HfZr3Ge2N2 (P3m1)

This crystal was built from HfZr3Sn2N2 (P3m1) by replacing Sn by Ge.

Method
The geometry is from r2SCAN (our DFT code, 500 eV cutoff) under symmetry constraints. Values from PBEsol (our DFT code) and the machine-learned potential MACE-MPA-0 follow a separate relaxation.

Computing times, on virtual CPUs of a shared AMD EPYC server
Method | k-points | One run
r2SCAN (our DFT code) | 14×14×3 | 75 s on 1 CPU
PBEsol (our DFT code) | 14×14×3 | 44 s on 1 CPU
mBEEF (VASP) | 14×14×3 | not given
r2SCAN+rVV10 (VASP) | 14×14×3 | not given
HSE06 (our DFT code) | 11×11×3 | 51 s on 6 CPUs
HISS (our DFT code) | 11×11×3 | 52 s on 6 CPUs
MACE-MPA-0 | n/a | under 1 s on 1 CPU
One run is the wall time to compute the 8-atom cell from scratch, at fixed geometry with those k-points, plus any analysis of its bands, orbitals and charges, which differs between methods.

The resistivity is only the part that phonons cause in a perfect, ordered crystal, by the Boltzmann equation with harmonic phonons and no thermal expansion. In tests, half of 74 compounds measured 1.1 to 2 times r2SCAN's value, or 1.2 to 2.1 times PBEsol's, in part from their defects. A quarter measured more, carbides often several times as much, and a few about a third less than was computed. Spin-orbit coupling is left out, and can matter with Hf: in tests with Ta, W, Re, Ir and Pt, leaving it out put the resistivity 4 to 36% low. The mean over directions is the inverse of the mean conductivity, and is near a polycrystal's value.

Structure
The crystal is trigonal (P3m1). Its primitive cell in extended XYZ format, in Å:
8
Lattice="3.2777 0 0 -1.6389 2.8386 0 0 0 13.4914" pbc="T T T"
N 1.639 0.946 5.585
N 1.639 0.946 12.42
Zr 0 0 4.322
Zr 0 1.892 6.846
Zr 0 1.892 11.109
Ge 0 0 8.978
Ge 0 1.892 2.198
Hf 0 0 0.117

Stability
At 0 K, r2SCAN finds no imaginary vibration in a supercell of 400 atoms.

Properties
Formation energy (eV/atom): r2SCAN gives −1.260, PBEsol gives −1.304, MACE-MPA-0 gives −1.175
Volume per atom (Å³): r2SCAN gives 15.69, PBEsol gives 15.34, MACE-MPA-0 gives 15.76
Resistivity from phonons at 300 K (mean over directions), in μΩ cm: r2SCAN gives 23.7, PBEsol gives 18.8
Bulk modulus (GPa): PBEsol gives 171, MACE-MPA-0 gives 162

It has no band gap in r2SCAN. It has none in HSE06 or HISS either.